Relaxed structures: Sc2GaN3

In Sc2GaN3, every Ga atom was replaced by B, Al or In. Each began in the structure of Sc2GaN3, and the atoms and the lattice relaxed within its symmetry.

Sc2GaN3 (C2/m), relaxed in r2SCAN (our DFT code):
{"group": "C2/m", "cell": {"a": 10.364, "b": 3.131, "c": 8.83, "beta": 115.63}, "sites": [["Ga", "4i", 0.1696, 0, 0.5845], ["N", "2b", 0, 0.5, 0], ["N", "2d", 0, 0.5, 0.5], ["N", "4i", 0.1647, 0, 0.8293], ["N", "4i", 0.1749, 0, 0.3433], ["Sc", "4i", 0.0034, 0.5, 0.26], ["Sc", "4i", 0.1673, 0, 0.0854]]}

Sc2GaN3 (C2/m), relaxed in BEEF-vdW (VASP):
{"group": "C2/m", "cell": {"a": 10.449, "b": 3.155, "c": 8.921, "beta": 115.71}, "sites": [["Ga", "4i", 0.1699, 0, 0.5846], ["N", "2b", 0, 0.5, 0], ["N", "2d", 0, 0.5, 0.5], ["N", "4i", 0.1646, 0, 0.8308], ["N", "4i", 0.174, 0, 0.3418], ["Sc", "4i", 0.0028, 0.5, 0.2593], ["Sc", "4i", 0.1671, 0, 0.0848]]}

Sc2GaN3 (C2/m), relaxed in r2SCAN+D3(BJ)-ATM (our DFT code):
{"group": "C2/m", "cell": {"a": 10.339, "b": 3.123, "c": 8.808, "beta": 115.64}, "sites": [["Ga", "4i", 0.1694, 0, 0.5845], ["N", "2b", 0, 0.5, 0], ["N", "2d", 0, 0.5, 0.5], ["N", "4i", 0.1646, 0, 0.8293], ["N", "4i", 0.175, 0, 0.3433], ["Sc", "4i", 0.0037, 0.5, 0.26], ["Sc", "4i", 0.1674, 0, 0.0854]]}

Sc2GaN3 (C2/m), relaxed in HSE06 (our DFT code):
{"group": "C2/m", "cell": {"a": 10.342, "b": 3.124, "c": 8.804, "beta": 115.58}, "sites": [["Ga", "4i", 0.1696, 0, 0.5842], ["N", "2b", 0, 0.5, 0], ["N", "2d", 0, 0.5, 0.5], ["N", "4i", 0.165, 0, 0.8292], ["N", "4i", 0.1743, 0, 0.3432], ["Sc", "4i", 0.0031, 0.5, 0.26], ["Sc", "4i", 0.1673, 0, 0.0857]]}

Sc2BN3 (C2/m), unstable to distortion according to a learned potential, relaxed in r2SCAN (our DFT code):
{"group": "C2/m", "cell": {"a": 10.45, "b": 2.893, "c": 9.299, "beta": 112.38}, "sites": [["B", "4i", 0.2463, 0, 0.7127], ["N", "2b", 0, 0.5, 0], ["N", "2d", 0, 0.5, 0.5], ["N", "4i", 0.1744, 0, 0.8217], ["N", "4i", 0.186, 0, 0.3026], ["Sc", "4i", 0.0072, 0.5, 0.2992], ["Sc", "4i", 0.15, 0, 0.049]]}

Sc2BN3 (C2/m), unstable to distortion according to a learned potential, relaxed in PBEsol (our DFT code):
{"group": "C2/m", "cell": {"a": 10.349, "b": 2.874, "c": 9.2, "beta": 113.66}, "sites": [["B", "4i", 0.2367, 0, 0.7048], ["N", "2b", 0, 0.5, 0], ["N", "2d", 0, 0.5, 0.5], ["N", "4i", 0.1693, 0, 0.8202], ["N", "4i", 0.1935, 0, 0.3089], ["Sc", "4i", 0.0132, 0.5, 0.2971], ["Sc", "4i", 0.1529, 0, 0.0523]]}

Sc2BN3 (C2/m), unstable to distortion according to a learned potential, relaxed in BEEF-vdW (VASP):
{"group": "C2/m", "cell": {"a": 10.544, "b": 2.902, "c": 9.399, "beta": 111.65}, "sites": [["B", "4i", 0.248, 0.5, 0.2826], ["N", "2b", 0, 0.5, 0], ["N", "2d", 0, 0.5, 0.5], ["N", "4i", 0.176, 0, 0.8218], ["N", "4i", 0.1825, 0, 0.2996], ["Sc", "4i", 0.0032, 0.5, 0.2978], ["Sc", "4i", 0.1489, 0, 0.0472]]}

Sc2BN3 (C2/m), unstable to distortion according to a learned potential, relaxed in r2SCAN+D3(BJ)-ATM (our DFT code):
{"group": "C2/m", "cell": {"a": 10.413, "b": 2.888, "c": 9.243, "beta": 112.98}, "sites": [["B", "4i", 0.2414, 0, 0.7089], ["N", "2b", 0, 0.5, 0], ["N", "2d", 0, 0.5, 0.5], ["N", "4i", 0.1723, 0, 0.8209], ["N", "4i", 0.1897, 0, 0.3058], ["Sc", "4i", 0.0106, 0.5, 0.2997], ["Sc", "4i", 0.151, 0, 0.0504]]}

Sc2BN3 (C2/m), unstable to distortion according to a learned potential, relaxed in HSE06 (our DFT code):
{"group": "C2/m", "cell": {"a": 10.42, "b": 2.89, "c": 9.274, "beta": 112.73}, "sites": [["B", "4i", 0.2444, 0, 0.7114], ["N", "2b", 0, 0.5, 0], ["N", "2d", 0, 0.5, 0.5], ["N", "4i", 0.1741, 0, 0.8221], ["N", "4i", 0.1877, 0, 0.3032], ["Sc", "4i", 0.0086, 0.5, 0.3007], ["Sc", "4i", 0.1503, 0, 0.05]]}

Sc2AlN3 (C2/m), relaxed in r2SCAN (our DFT code):
{"group": "C2/m", "cell": {"a": 10.245, "b": 3.095, "c": 8.707, "beta": 115.11}, "sites": [["Al", "4i", 0.1694, 0, 0.582], ["N", "2b", 0, 0.5, 0], ["N", "2d", 0, 0.5, 0.5], ["N", "4i", 0.1651, 0, 0.8224], ["N", "4i", 0.1789, 0, 0.3497], ["Sc", "4i", 0.0039, 0.5, 0.2609], ["Sc", "4i", 0.1682, 0, 0.0877]]}

Sc2AlN3 (C2/m), relaxed in BEEF-vdW (VASP):
{"group": "C2/m", "cell": {"a": 10.307, "b": 3.113, "c": 8.763, "beta": 115.14}, "sites": [["Al", "4i", 0.1695, 0, 0.5821], ["N", "2b", 0, 0.5, 0], ["N", "2d", 0, 0.5, 0.5], ["N", "4i", 0.165, 0, 0.8226], ["N", "4i", 0.1791, 0, 0.3496], ["Sc", "4i", 0.0038, 0.5, 0.2608], ["Sc", "4i", 0.168, 0, 0.0874]]}

Sc2AlN3 (C2/m), relaxed in r2SCAN+D3(BJ)-ATM (our DFT code):
{"group": "C2/m", "cell": {"a": 10.219, "b": 3.087, "c": 8.687, "beta": 115.12}, "sites": [["Al", "4i", 0.1691, 0, 0.582], ["N", "2b", 0, 0.5, 0], ["N", "2d", 0, 0.5, 0.5], ["N", "4i", 0.165, 0, 0.8224], ["N", "4i", 0.1791, 0, 0.3496], ["Sc", "4i", 0.0042, 0.5, 0.2608], ["Sc", "4i", 0.1682, 0, 0.0876]]}

Sc2InN3 (C2/m), relaxed in r2SCAN (our DFT code):
{"group": "C2/m", "cell": {"a": 10.668, "b": 3.223, "c": 9.139, "beta": 115.61}, "sites": [["In", "4i", 0.1681, 0, 0.5873], ["N", "2b", 0, 0.5, 0], ["N", "2d", 0, 0.5, 0.5], ["N", "4i", 0.1605, 0, 0.3254], ["N", "4i", 0.1662, 0, 0.8406], ["Sc", "4i", 0.0003, 0.5, 0.2485], ["Sc", "4i", 0.1661, 0, 0.0809]]}

Sc2InN3 (C2/m), relaxed in BEEF-vdW (VASP):
{"group": "C2/m", "cell": {"a": 10.752, "b": 3.248, "c": 9.229, "beta": 115.62}, "sites": [["In", "4i", 0.1684, 0, 0.5877], ["N", "2b", 0, 0.5, 0], ["N", "2d", 0, 0.5, 0.5], ["N", "4i", 0.1591, 0, 0.3233], ["N", "4i", 0.1662, 0, 0.8419], ["Sc", "4i", 0.0002, 0.5, 0.7527], ["Sc", "4i", 0.166, 0, 0.0805]]}

Sc2InN3 (C2/m), relaxed in r2SCAN+D3(BJ)-ATM (our DFT code):
{"group": "C2/m", "cell": {"a": 10.643, "b": 3.215, "c": 9.115, "beta": 115.61}, "sites": [["In", "4i", 0.1682, 0, 0.5873], ["N", "2b", 0, 0.5, 0], ["N", "2d", 0, 0.5, 0.5], ["N", "4i", 0.1605, 0, 0.3255], ["N", "4i", 0.1662, 0, 0.8406], ["Sc", "4i", 0.0002, 0.5, 0.2485], ["Sc", "4i", 0.1661, 0, 0.081]]}

Sc2InN3 (C2/m), relaxed in HSE06 (our DFT code):
{"group": "C2/m", "cell": {"a": 10.641, "b": 3.214, "c": 9.109, "beta": 115.59}, "sites": [["In", "4i", 0.1683, 0, 0.5873], ["N", "2b", 0, 0.5, 0], ["N", "2d", 0, 0.5, 0.5], ["N", "4i", 0.1605, 0, 0.3256], ["N", "4i", 0.1663, 0, 0.8403], ["Sc", "4i", 0.0002, 0.5, 0.2489], ["Sc", "4i", 0.166, 0, 0.0811]]}

Sc2AlN3 (C2/m), held on the lattice of Sc2GaN3, relaxed in r2SCAN (our DFT code):
{"group": "C2/m", "cell": {"a": 10.364, "b": 3.131, "c": 8.83, "beta": 115.63}, "sites": [["Al", "4i", 0.1702, 0, 0.582], ["N", "2b", 0, 0.5, 0], ["N", "2d", 0, 0.5, 0.5], ["N", "4i", 0.1656, 0, 0.8223], ["N", "4i", 0.1786, 0, 0.3496], ["Sc", "4i", 0.003, 0.5, 0.2615], ["Sc", "4i", 0.1678, 0, 0.0881]]}

Sc2AlN3 (C2/m), held on the lattice of Sc2GaN3, relaxed in PBEsol (our DFT code):
{"group": "C2/m", "cell": {"a": 10.313, "b": 3.115, "c": 8.805, "beta": 115.79}, "sites": [["Al", "4i", 0.1689, 0, 0.5824], ["N", "2b", 0, 0.5, 0], ["N", "2d", 0, 0.5, 0.5], ["N", "4i", 0.1649, 0, 0.8237], ["N", "4i", 0.1783, 0, 0.3482], ["Sc", "4i", 0.0042, 0.5, 0.2606], ["Sc", "4i", 0.168, 0, 0.0871]]}

Sc2AlN3 (C2/m), held on the lattice of Sc2GaN3, relaxed in BEEF-vdW (VASP):
{"group": "C2/m", "cell": {"a": 10.448, "b": 3.155, "c": 8.921, "beta": 115.71}, "sites": [["Al", "4i", 0.1708, 0, 0.582], ["N", "2b", 0, 0.5, 0], ["N", "2d", 0, 0.5, 0.5], ["N", "4i", 0.1656, 0, 0.8226], ["N", "4i", 0.1787, 0, 0.3496], ["Sc", "4i", 0.0025, 0.5, 0.2617], ["Sc", "4i", 0.1676, 0, 0.088]]}

Sc2AlN3 (C2/m), held on the lattice of Sc2GaN3, relaxed in r2SCAN+D3(BJ)-ATM (our DFT code):
{"group": "C2/m", "cell": {"a": 10.339, "b": 3.123, "c": 8.809, "beta": 115.64}, "sites": [["Al", "4i", 0.1699, 0, 0.582], ["N", "2b", 0, 0.5, 0], ["N", "2d", 0, 0.5, 0.5], ["N", "4i", 0.1654, 0, 0.8223], ["N", "4i", 0.1787, 0, 0.3496], ["Sc", "4i", 0.0033, 0.5, 0.2614], ["Sc", "4i", 0.1679, 0, 0.088]]}

Sc2AlN3 (C2/m), held on the lattice of Sc2GaN3, relaxed in HSE06 (our DFT code):
{"group": "C2/m", "cell": {"a": 10.342, "b": 3.124, "c": 8.805, "beta": 115.59}, "sites": [["Al", "4i", 0.1702, 0, 0.5818], ["N", "2b", 0, 0.5, 0], ["N", "2d", 0, 0.5, 0.5], ["N", "4i", 0.1658, 0, 0.8225], ["N", "4i", 0.178, 0, 0.3493], ["Sc", "4i", 0.0028, 0.5, 0.2617], ["Sc", "4i", 0.1678, 0, 0.0884]]}
